Monoclinic PdMoSe4 from first principles

This crystal was derived from PtMoSe4 (P2/m; itself made from PtSe2 by substitution) by replacing Pt by Pd.

r2SCAN+rVV10: meta-GGA DFT (VASP), gave the structure
rev-vdW-DF2: plane-wave DFT (VASP), relaxed for itself

Computing times, on virtual CPUs of a shared Intel Xeon server
Method | k-points | One run
r2SCAN+rVV10 (VASP) | 6×10×5 | 3 min on 2 CPUs
rev-vdW-DF2 (VASP) | 6×10×5 | 2 min on 1 CPU
r2SCAN (VASP) | 6×10×5 | 4.4 min on 1 CPU
One run is the wall time to compute the 6-atom cell from scratch, at fixed geometry with those k-points, plus any analysis of its bands, orbitals and charges, which differs between methods.

A machine-learned potential finds that this structure, once disturbed, distorts and gains at least 87 meV per atom. The density of states is a broadened average over interpolated bands, and can be 20% or more from the value at the Fermi level itself.

Method | Formation energy (eV/atom) | Volume per atom (Å³) | Density of states at E_F (states/eV per atom)
r2SCAN+rVV10 | −0.306 | 21.15 | 0.61
rev-vdW-DF2 | −0.260 | 20.86 | 0.69

It has no band gap in r2SCAN+rVV10, and the states at the Fermi level are mainly Mo d and Se p.

The crystal is monoclinic (P2/m). Its primitive cell in extended XYZ format, in Å:
6
Lattice="5.5997 0 -0.0899 0 3.513 0 -0.101 0 6.4519" pbc="T T T"
Se 1.326 1.756 5.32
Se 4.063 0 4.239
Se 1.436 0 2.123
Se 4.172 1.756 1.042
Mo -0.051 1.756 3.226
Pd 0 0 0